Relaxed structures: C2ClNO

Hydrostatic pressure was applied to C2ClNO. The atoms and the lattice relaxed at each pressure.

C2ClNO (P-1), relaxed in HSE06+D3 (VASP):
{"group": "P-1", "cell": {"a": 4.126, "b": 6.842, "c": 6.893, "alpha": 97.76, "beta": 102.68, "gamma": 94.67}, "sites": [["C", "2i", 0.2243, 0.965, 0.2604], ["C", "2i", 0.3281, 0.7803, 0.1754], ["Cl", "2i", 0.2046, 0.5815, 0.279], ["N", "2i", 0.1451, 0.112, 0.3279], ["O", "2i", 0.4843, 0.7718, 0.0486]]}

C2ClNO (P-1), relaxed in rev-vdW-DF2 (VASP):
{"group": "P-1", "cell": {"a": 3.943, "b": 6.71, "c": 6.788, "alpha": 97.33, "beta": 95.31, "gamma": 103.65}, "sites": [["C", "2i", 0.2211, 0.2614, 0.9644], ["C", "2i", 0.3222, 0.1721, 0.7789], ["Cl", "2i", 0.193, 0.2817, 0.5749], ["N", "2i", 0.1439, 0.333, 0.1139], ["O", "2i", 0.4805, 0.0384, 0.7696]]}

C2ClNO (P-1), relaxed in PBEsol+D3(BJ) (SIESTA):
{"group": "P-1", "cell": {"a": 3.67, "b": 6.528, "c": 6.607, "alpha": 97.8, "beta": 103.25, "gamma": 94.89}, "sites": [["C", "2i", 0.2208, 0.9768, 0.2681], ["C", "2i", 0.3256, 0.7813, 0.169], ["Cl", "2i", 0.1976, 0.5689, 0.281], ["N", "2i", 0.1332, 0.1335, 0.3469], ["O", "2i", 0.4841, 0.7731, 0.0267]]}

C2ClNO (P-1), at 0.5 GPa, relaxed in HSE06+D3 (VASP):
{"group": "P-1", "cell": {"a": 4.017, "b": 6.731, "c": 6.752, "alpha": 97.85, "beta": 94.51, "gamma": 102.94}, "sites": [["C", "2i", 0.2208, 0.2606, 0.9668], ["C", "2i", 0.3262, 0.1738, 0.7791], ["Cl", "2i", 0.2035, 0.2817, 0.579], ["N", "2i", 0.1394, 0.3297, 0.1158], ["O", "2i", 0.4834, 0.0426, 0.7695]]}

C2ClNO (P-1), at 0.5 GPa, relaxed in rev-vdW-DF2 (VASP):
{"group": "P-1", "cell": {"a": 3.846, "b": 6.599, "c": 6.715, "alpha": 97.43, "beta": 95.26, "gamma": 103.75}, "sites": [["C", "2i", 0.2195, 0.2619, 0.9668], ["C", "2i", 0.3208, 0.1704, 0.7789], ["Cl", "2i", 0.192, 0.2832, 0.5737], ["N", "2i", 0.1407, 0.3356, 0.1178], ["O", "2i", 0.4793, 0.0327, 0.7687]]}

C2ClNO (P-1), at 0.5 GPa, relaxed in r2SCAN+D3(BJ) (VASP):
{"group": "P-1", "cell": {"a": 3.827, "b": 6.56, "c": 6.7, "alpha": 97.38, "beta": 95.33, "gamma": 103.9}, "sites": [["C", "2i", 0.2195, 0.2615, 0.9674], ["C", "2i", 0.3204, 0.1703, 0.7793], ["Cl", "2i", 0.191, 0.2824, 0.5752], ["N", "2i", 0.1406, 0.335, 0.1179], ["O", "2i", 0.4793, 0.033, 0.7694]]}

C2ClNO (P-1), at 0.5 GPa, relaxed in PBEsol+D3(BJ) (SIESTA):
{"group": "P-1", "cell": {"a": 3.619, "b": 6.493, "c": 6.533, "alpha": 97.64, "beta": 103.49, "gamma": 95.01}, "sites": [["C", "2i", 0.2203, 0.9777, 0.268], ["C", "2i", 0.3241, 0.7811, 0.1681], ["Cl", "2i", 0.1957, 0.568, 0.282], ["N", "2i", 0.1323, 0.1347, 0.3481], ["O", "2i", 0.4826, 0.7726, 0.0235]]}

C2ClNO (P-1), at 1 GPa, relaxed in HSE06+D3 (VASP):
{"group": "P-1", "cell": {"a": 3.926, "b": 6.636, "c": 6.687, "alpha": 97.8, "beta": 94.57, "gamma": 103.09}, "sites": [["C", "2i", 0.2193, 0.2613, 0.9682], ["C", "2i", 0.324, 0.1725, 0.7784], ["Cl", "2i", 0.2014, 0.283, 0.5769], ["N", "2i", 0.1378, 0.3323, 0.1186], ["O", "2i", 0.481, 0.0377, 0.7684]]}

C2ClNO (P-1), at 1 GPa, relaxed in rev-vdW-DF2 (VASP):
{"group": "P-1", "cell": {"a": 3.771, "b": 6.527, "c": 6.657, "alpha": 97.48, "beta": 95.24, "gamma": 103.78}, "sites": [["C", "2i", 0.2188, 0.2626, 0.969], ["C", "2i", 0.32, 0.1693, 0.7792], ["Cl", "2i", 0.191, 0.2839, 0.5727], ["N", "2i", 0.1389, 0.338, 0.121], ["O", "2i", 0.479, 0.0289, 0.7685]]}

C2ClNO (P-1), at 1 GPa, relaxed in r2SCAN+D3(BJ) (VASP):
{"group": "P-1", "cell": {"a": 3.763, "b": 6.488, "c": 6.646, "alpha": 97.42, "beta": 95.29, "gamma": 103.95}, "sites": [["C", "2i", 0.2187, 0.262, 0.9691], ["C", "2i", 0.3198, 0.1694, 0.7793], ["Cl", "2i", 0.1901, 0.2832, 0.5741], ["N", "2i", 0.1386, 0.3369, 0.1206], ["O", "2i", 0.4791, 0.0296, 0.7689]]}

C2ClNO (P-1), at 1 GPa, relaxed in PBEsol+D3(BJ) (SIESTA):
{"group": "P-1", "cell": {"a": 3.576, "b": 6.464, "c": 6.468, "alpha": 97.53, "beta": 103.65, "gamma": 95.14}, "sites": [["C", "2i", 0.2201, 0.9785, 0.268], ["C", "2i", 0.3234, 0.781, 0.1674], ["Cl", "2i", 0.1936, 0.5673, 0.2828], ["N", "2i", 0.131, 0.1358, 0.3491], ["O", "2i", 0.4827, 0.7721, 0.0212]]}

C2ClNO (P-1), at 1.5 GPa, relaxed in HSE06+D3 (VASP):
{"group": "P-1", "cell": {"a": 3.858, "b": 6.561, "c": 6.638, "alpha": 97.78, "beta": 94.67, "gamma": 103.2}, "sites": [["C", "2i", 0.2186, 0.2618, 0.9693], ["C", "2i", 0.3229, 0.1715, 0.778], ["Cl", "2i", 0.1997, 0.284, 0.5755], ["N", "2i", 0.1368, 0.3341, 0.1208], ["O", "2i", 0.4806, 0.0343, 0.7676]]}

C2ClNO (P-1), at 1.5 GPa, relaxed in rev-vdW-DF2 (VASP):
{"group": "P-1", "cell": {"a": 3.714, "b": 6.468, "c": 6.611, "alpha": 97.48, "beta": 95.25, "gamma": 103.87}, "sites": [["C", "2i", 0.2186, 0.2631, 0.9706], ["C", "2i", 0.3197, 0.1686, 0.7794], ["Cl", "2i", 0.1903, 0.2844, 0.5718], ["N", "2i", 0.1373, 0.3398, 0.1234], ["O", "2i", 0.4791, 0.026, 0.7684]]}

C2ClNO (P-1), at 1.5 GPa, relaxed in r2SCAN+D3(BJ) (VASP):
{"group": "P-1", "cell": {"a": 3.713, "b": 6.429, "c": 6.603, "alpha": 97.45, "beta": 95.27, "gamma": 104.01}, "sites": [["C", "2i", 0.2181, 0.2624, 0.9705], ["C", "2i", 0.3194, 0.1687, 0.7793], ["Cl", "2i", 0.1896, 0.2839, 0.5732], ["N", "2i", 0.1367, 0.3385, 0.1227], ["O", "2i", 0.4794, 0.027, 0.7686]]}

C2ClNO (P-1), at 1.5 GPa, relaxed in PBEsol+D3(BJ) (SIESTA):
{"group": "P-1", "cell": {"a": 3.546, "b": 6.408, "c": 6.441, "alpha": 97.52, "beta": 95.22, "gamma": 103.86}, "sites": [["C", "2i", 0.2195, 0.268, 0.9793], ["C", "2i", 0.3232, 0.167, 0.781], ["Cl", "2i", 0.1926, 0.2835, 0.5667], ["N", "2i", 0.1291, 0.3496, 0.1368], ["O", "2i", 0.4838, 0.0196, 0.7718]]}
